Crystal record: ZnMoO4 (P21/c)

The starting structure is a calculated one from the Alexandria database (agm005772645).

Our DFT code relaxed the cell in PBEsol, with our DFT code's soft PAW datasets, plane waves to 420 eV, Gaussian smearing of 0.02 eV. A copy was also relaxed with r2SCAN (VASP).

Computing times, on virtual CPUs of a shared AMD EPYC server
Method | k-points | One run
PBEsol (our DFT code) | 3×2×2 | 60 s on 1 CPU
r2SCAN (our DFT code) | 3×2×2 | 26 s on 2 CPUs
MGGAC (VASP) | 3×2×2 | not given
r2SCAN (VASP) | 3×2×2 | not given
CAM-B3LYP (our DFT code) | 2×2×2 | 73 s on 4 CPUs
HSE06 (our DFT code) | 2×2×2 | 94 s on 2 CPUs
HSE06 (VASP) | 2×1×1 | not given
One run is the wall time to compute the 24-atom cell from scratch, at fixed geometry with those k-points, plus any analysis of its bands, orbitals and charges, which differs between methods. Semilocal runs correct the energies, forces and stresses of CAM-B3LYP (our DFT code) and HSE06 (our DFT code) for a coarse k-mesh, and a single run's time leaves them out.

Monoclinic, P21/c (No. 14), with a = 6.002 Å, b = 10.233 Å, c = 11.787 Å, β = 120.4°
O 4e (0.478, 0.2646, 0.2237), 4e (0.002, 0.2993, 0.4880), 4e (0.209, 0.0266, 0.2090), 4e (0.004, 0.7741, 0.2782)
Zn 4e (0.186, 0.8397, 0.1964)
Mo 4e (0.172, 0.1918, 0.1609)

Zn has 4 O at 1.91 to 1.92 Å; Mo has 4 O at 1.76 Å.

Method | Formation energy (eV/atom)
PBEsol | −1.823
r2SCAN | −1.977

A sample of this composition has been made, with a cell that fits P2/c (Mtioui-Sghaier et al., 2015).

At 0 K, PBEsol finds a vibration that is very soft or unstable.